Relaxed structures: CdFe2O4

One point defect at a time was put into CdFe2O4: O vacancy; Fe vacancy; Cd vacancy. The perfect cell has 28 atoms. Its lattice was held, and the atoms relaxed.

CdFe2O4 (I41/amd), spin-polarized, relaxed in r2SCAN (our DFT code):
{"group": "I4_1/amd", "origin": 2, "cell": {"a": 6.12, "c": 8.82}, "sites": [["Cd", "4a", 0, 0.25, 0.875], ["Fe", "8d", 0, 0, 0.5], ["O", "16h", 0, 0.0333, 0.2692]]}

CdFe2O4 (I41/amd), spin-polarized, relaxed in MS1 (VASP):
{"group": "I4_1/amd", "origin": 2, "cell": {"a": 6.155, "c": 8.87}, "sites": [["Cd", "4a", 0, 0.25, 0.875], ["Fe", "8d", 0, 0, 0.5], ["O", "16h", 0, 0.034, 0.2696]]}

A neutral O vacancy in CdFe2O4 (I41/amd), 28-atom cell, spin-polarized, relaxed in r2SCAN (our DFT code):
27
Lattice="0 -4.3277 -4.3277 0 -4.3277 4.3277 -8.8197 0 0" pbc="T T T"
O -0.979 -3.402 -3.402
Fe -1.141 -5.38 -3.169
Fe -7.752 -3.248 -3.248
O -5.719 -3.159 -3.159
O -3.141 -5.553 -3.086
Cd -1.923 -1.894 -1.894
O -7.535 -3.159 -1.274
O -5.652 -1.274 -1.274
O -3.141 -7.414 -1.225
O -1.279 -5.504 -1.177
Fe -1.141 -7.497 -1.053
Fe -3.303 -5.385 -1.057
Fe -5.473 -3.261 -1.123
Fe -7.725 -1.102 -1.102
O -5.337 -5.29 -0.962
O -3.435 -3.349 -0.957
Cd -4.393 -0.027 -0.027
Cd -8.8 -4.273 0.055
O -8.002 -1.022 0.845
O -5.359 -3.404 0.924
O -3.435 -5.284 0.978
Fe -5.473 -5.45 1.067
Fe -3.329 -3.256 1.072
O -7.535 -5.602 1.169
O -1.294 -3.082 1.246
Cd -6.657 -2.178 2.149
O -8.002 -3.483 3.306

A neutral O vacancy in CdFe2O4 (I41/amd), 28-atom cell, spin-polarized, relaxed in PBEsol (our DFT code) (doubtful):
27
Lattice="0 -4.2575 -4.2575 0 -4.2575 4.2575 -8.9076 0 0" pbc="T T T"
O -1.067 -3.406 -3.406
Fe -7.829 -3.196 -3.196
O -5.789 -3.103 -3.103
Cd -6.768 -6.376 -2.118
Cd -1.975 -1.879 -1.879
O -7.598 -3.092 -1.23
O -5.785 -1.207 -1.207
O -1.338 -5.398 -1.141
Fe -5.53 -3.209 -1.087
Fe -7.779 -1.089 -1.089
Fe -3.235 -5.273 -1.015
O -5.346 -5.217 -0.959
O -3.499 -3.257 -0.918
Cd -0.012 -4.233 0.025
Cd -4.413 -0.01 -0.01
O -8.187 -1.003 0.835
O -5.412 -3.314 0.943
Fe -5.53 -5.344 1.049
O -3.499 -5.175 1
Fe -1.146 -1.063 0.97
Fe -3.381 -3.189 1.068
O -7.598 -5.488 1.166
O -3.036 -1.208 1.154
O -1.195 -2.95 1.308
O -3.036 -3.104 3.05
Fe -1.146 -3.287 3.194
O -8.187 -3.422 3.255

A neutral O vacancy in CdFe2O4 (I41/amd), 28-atom cell, spin-polarized, relaxed in MS1 (VASP):
27
Lattice="0 -4.3527 -4.3527 0 -4.3523 4.3523 -8.8699 0 0" pbc="T T T"
O -0.984 -3.422 -3.422
Fe -7.797 -3.273 -3.273
Fe -1.147 -5.413 -3.184
O -5.756 -3.177 -3.177
O -3.154 -5.585 -3.1
Cd -1.956 -1.928 -1.928
O -7.57 -3.179 -1.287
O -5.663 -1.295 -1.295
O -3.154 -7.452 -1.233
O -1.294 -5.53 -1.178
Fe -1.147 -7.536 -1.06
Fe -3.309 -5.409 -1.057
Fe -5.507 -3.28 -1.13
Fe -7.774 -1.114 -1.114
O -5.351 -5.317 -0.965
O -3.452 -3.368 -0.951
Cd -4.42 -0.028 -0.028
Cd -8.849 -4.294 0.059
O -8.056 -1.024 0.848
O -5.389 -3.426 0.927
O -3.452 -5.304 0.984
Fe -5.507 -5.482 1.072
Fe -3.366 -3.267 1.086
O -7.57 -5.64 1.173
O -1.305 -3.094 1.258
Cd -6.694 -2.185 2.167
O -8.056 -3.504 3.328

A neutral Fe vacancy in CdFe2O4 (I41/amd), 28-atom cell, spin-polarized, relaxed in r2SCAN (our DFT code):
{"group": "P2/m", "cell": {"a": 6.12, "b": 6.12, "c": 8.82, "beta": 90.0}, "sites": [["Cd", "2m", 0.2712, 0, 0.881], ["Cd", "2n", 0.2541, 0.5, 0.615], ["Fe", "1b", 0, 0.5, 0], ["Fe", "1c", 0, 0, 0.5], ["Fe", "1e", 0.5, 0.5, 0], ["Fe", "4o", 0.2396, 0.2472, 0.2505], ["O", "2m", 0.0032, 0, 0.7298], ["O", "2m", 0.4194, 0, 0.2321], ["O", "2n", 0.0308, 0.5, 0.2293], ["O", "2n", 0.4762, 0.5, 0.2277], ["O", "4o", 0.2192, 0.2369, 0.4524], ["O", "4o", 0.2457, 0.2832, 0.0285]]}

A neutral Fe vacancy in CdFe2O4 (I41/amd), 28-atom cell, spin-polarized, relaxed in PBEsol (our DFT code):
{"group": "P2/m", "cell": {"a": 6.021, "b": 6.021, "c": 8.908, "beta": 90.0}, "sites": [["Cd", "2m", 0.2773, 0, 0.8794], ["Cd", "2n", 0.2553, 0.5, 0.6118], ["Fe", "1b", 0, 0.5, 0], ["Fe", "1c", 0, 0, 0.5], ["Fe", "1e", 0.5, 0.5, 0], ["Fe", "4o", 0.2327, 0.2479, 0.2511], ["O", "2m", 0.0248, 0, 0.7102], ["O", "2m", 0.4114, 0, 0.2368], ["O", "2n", 0.0348, 0.5, 0.2348], ["O", "2n", 0.4851, 0.5, 0.2221], ["O", "4o", 0.2117, 0.2294, 0.4527], ["O", "4o", 0.2388, 0.2785, 0.0342]]}

A neutral Fe vacancy in CdFe2O4 (I41/amd), 28-atom cell, spin-polarized, relaxed in MS1 (VASP):
{"group": "P2/m", "cell": {"a": 6.156, "b": 6.155, "c": 8.87, "beta": 90.0}, "sites": [["Cd", "2m", 0.2705, 0, 0.881], ["Cd", "2n", 0.2539, 0.5, 0.6147], ["Fe", "1b", 0, 0.5, 0], ["Fe", "1c", 0, 0, 0.5], ["Fe", "1e", 0.5, 0.5, 0], ["Fe", "4o", 0.239, 0.2469, 0.249], ["O", "2m", 0.0019, 0, 0.7301], ["O", "2m", 0.4186, 0, 0.2306], ["O", "2n", 0.0318, 0.5, 0.2287], ["O", "2n", 0.4756, 0.5, 0.2273], ["O", "4o", 0.2178, 0.236, 0.4513], ["O", "4o", 0.2456, 0.2843, 0.0283]]}

A neutral Cd vacancy in CdFe2O4 (I41/amd), 28-atom cell, spin-polarized, relaxed in r2SCAN (our DFT code):
{"group": "P-4m2", "cell": {"a": 6.12, "c": 8.82}, "sites": [["Cd", "1c", 0.5, 0.5, 0.5], ["Cd", "2g", 0, 0.5, 0.7538], ["Fe", "4j", 0, 0.2481, 0.3682], ["Fe", "4k", 0.2409, 0.5, 0.1209], ["O", "4j", 0, 0.2125, 0.6081], ["O", "4j", 0, 0.2923, 0.1448], ["O", "4k", 0.2113, 0.5, 0.3618], ["O", "4k", 0.2921, 0.5, 0.8901]]}

A neutral Cd vacancy in CdFe2O4 (I41/amd), 28-atom cell, spin-polarized, relaxed in PBEsol (our DFT code):
{"group": "P-4m2", "cell": {"a": 6.021, "c": 8.908}, "sites": [["Cd", "1c", 0.5, 0.5, 0.5], ["Cd", "2g", 0, 0.5, 0.7545], ["Fe", "4j", 0, 0.2485, 0.3699], ["Fe", "4k", 0.2405, 0.5, 0.1229], ["O", "4j", 0, 0.21, 0.6079], ["O", "4j", 0, 0.2939, 0.1496], ["O", "4k", 0.207, 0.5, 0.3645], ["O", "4k", 0.2948, 0.5, 0.8899]]}

A neutral Cd vacancy in CdFe2O4 (I41/amd), 28-atom cell, spin-polarized, relaxed in MS1 (VASP):
27
Lattice="0 -4.3527 -4.3527 0 -4.3523 4.3523 -8.8699 0 0" pbc="T T T"
O -0.95 -3.457 -3.457
Fe -7.813 -3.256 -3.256
O -5.689 -3.097 -3.097
O -1.239 -5.634 -1.282
O -7.617 -3.097 -1.256
O -5.689 -1.256 -1.256
Fe -5.488 -3.256 -1.097
Fe -7.813 -1.097 -1.097
Fe -3.286 -5.397 -1.044
O -5.42 -5.268 -0.916
O -3.489 -3.455 -0.898
O -0.95 -0.895 -0.895
Cd -0.036 -4.352 0
Cd -4.398 0 0
O -3.489 -5.25 0.897
O -5.42 -3.437 0.915
O -7.886 -0.915 0.915
Fe -3.286 -3.308 1.044
Fe -1.151 -1.043 1.043
Fe -5.488 -5.449 1.096
O -7.617 -5.608 1.256
O -1.239 -3.071 1.282
O -3.192 -1.279 1.279
Cd -6.653 -2.176 2.176
O -3.192 -3.073 3.073
Fe -1.151 -3.309 3.309
O -7.886 -3.437 3.437
